Relaxed structures: GaAl2PAs2

Superlattices of GaAl2PAs2 and InAl2PAs2 were built with (001) interfaces. Each has n planes of Ga and then n of In, and n was varied. Indices refer to the conventional cell of the ordered crystal (Imm2). Each stands free: its atoms and lattice relaxed, so the two kinds of layer share one in-plane lattice. The two pure crystals are given unstrained, in the same structure.

InGaAl4P2As4 (Pmm2), 2 + 2 superlattice, relaxed in PBE (VASP):
{"group": "Pmm2", "cell": {"a": 4.061, "b": 12.14, "c": 11.445}, "sites": [["Al", "2g", 0, 0.1617, 0.5028], ["Al", "2g", 0, 0.1646, 0.992], ["Al", "2h", 0.5, 0.3358, 0.2532], ["Al", "2h", 0.5, 0.3377, 0.7417], ["As", "2g", 0, 0.3289, 0.8644], ["As", "2g", 0, 0.3303, 0.3785], ["As", "2h", 0.5, 0.1649, 0.6266], ["As", "2h", 0.5, 0.1765, 0.1161], ["Ga", "1b", 0, 0.5, 0.5039], ["Ga", "1c", 0.5, 0, 0.758], ["In", "1b", 0, 0.5, 0.0073], ["In", "1c", 0.5, 0, 0.2521], ["P", "1a", 0, 0, 0.3869], ["P", "1a", 0, 0, 0.8767], ["P", "1d", 0.5, 0.5, 0.1424], ["P", "1d", 0.5, 0.5, 0.6221]]}
